Relaxed structures: BiInSe2Te

Sheets with different numbers of (0001) layers were taken from layered BiInSe2Te, stacked as in the bulk. Indices refer to the conventional cell of the ordered crystal (R3m). Each sheet stands free in vacuum, and its atoms and in-plane lattice relaxed.

BiInSe2Te (R3m), relaxed in PBE+D3(BJ) (GPAW):
{"group": "R3m", "cell": {"a": 4.163, "c": 28.341}, "sites": [["Bi", "3a", 0, 0, 0.6074], ["In", "3a", 0, 0, 0.4032], ["Se", "3a", 0, 0, 0.0088], ["Se", "3a", 0, 0, 0.2192], ["Te", "3a", 0, 0, 0.7905]]}

BiInSe2Te (R3m), relaxed in optB86b-vdW (VASP):
{"group": "R3m", "cell": {"a": 4.189, "c": 28.891}, "sites": [["Bi", "3a", 0, 0, 0.6082], ["In", "3a", 0, 0, 0.4026], ["Se", "3a", 0, 0, 0.0085], ["Se", "3a", 0, 0, 0.2207], ["Te", "3a", 0, 0, 0.7892]]}

A sheet of BiInSe2Te (R3m), 1 layer, relaxed in PBE+D3(BJ) (GPAW):
5
Lattice="4.1425 0 0 -2.0712 3.5875 0 0 0 19.7635" pbc="T T F"
Se 2.071 1.196 6.481
Bi 0 2.392 8.047
Se 0 0 9.982
In 2.071 1.196 11.744
Te 0 2.392 13.277

A sheet of BiInSe2Te (R3m), 1 layer, relaxed in optB86b-vdW (VASP):
5
Lattice="4.1647 0 0 -2.0824 3.6068 0 0 0 19.7635" pbc="T T F"
Se 2.082 1.202 6.47
Bi 0 2.405 8.038
Se 0 0 9.978
In 2.082 1.202 11.753
Te 0 2.405 13.292

A sheet of BiInSe2Te (R3m), 2 layers, relaxed in PBE+D3(BJ) (GPAW):
10
Lattice="4.152 0 0 -2.076 3.5958 0 0 0 29.2363" pbc="T T F"
Se 2.076 1.199 6.477
Bi 0 2.397 8.035
Se 0 0 9.969
In 2.076 1.199 11.717
Te 0 2.397 13.248
Se 0 0 15.98
Bi 2.076 1.199 17.548
Se 0 2.397 19.47
In 0 0 21.228
Te 2.076 1.199 22.757

A sheet of BiInSe2Te (R3m), 2 layers, relaxed in optB86b-vdW (VASP):
10
Lattice="4.1761 0 0 -2.088 3.6166 0 0 0 29.2363" pbc="T T F"
Se 2.088 1.206 6.382
Bi 0 2.411 7.94
Se 0 0 9.881
In 2.088 1.206 11.646
Te 0 2.411 13.188
Se 0 0 16.043
Bi 2.088 1.206 17.618
Se 0 2.411 19.55
In 0 0 21.322
Te 2.088 1.206 22.856

A sheet of BiInSe2Te (R3m), 3 layers, relaxed in PBE+D3(BJ) (GPAW):
15
Lattice="4.1559 0 0 -2.0779 3.5991 0 0 0 38.7091" pbc="T T F"
Se 2.078 1.2 6.484
Bi 0 2.399 8.04
Se 0 0 9.972
In 2.078 1.2 11.718
Te 0 2.399 13.248
Se 0 0 15.97
Bi 2.078 1.2 17.533
Se 0 2.399 19.456
In 0 0 21.201
Te 2.078 1.2 22.73
Se 0 2.399 25.454
Bi 0 0 27.02
Se 2.078 1.2 28.94
In 0 2.399 30.697
Te 0 0 32.224

A sheet of BiInSe2Te (R3m), 3 layers, relaxed in optB86b-vdW (VASP):
15
Lattice="4.1803 0 0 -2.0901 3.6202 0 0 0 38.7091" pbc="T T F"
Se 2.09 1.207 6.294
Bi 0 2.413 7.851
Se 0 0 9.79
In 2.09 1.207 11.554
Te 0 2.413 13.094
Se 0 0 15.948
Bi 2.09 1.207 17.518
Se 0 2.413 19.453
In 0 0 21.218
Te 2.09 1.207 22.758
Se 0 2.413 25.611
Bi 0 0 27.183
Se 2.09 1.207 29.113
In 0 2.413 30.885
Te 0 0 32.416
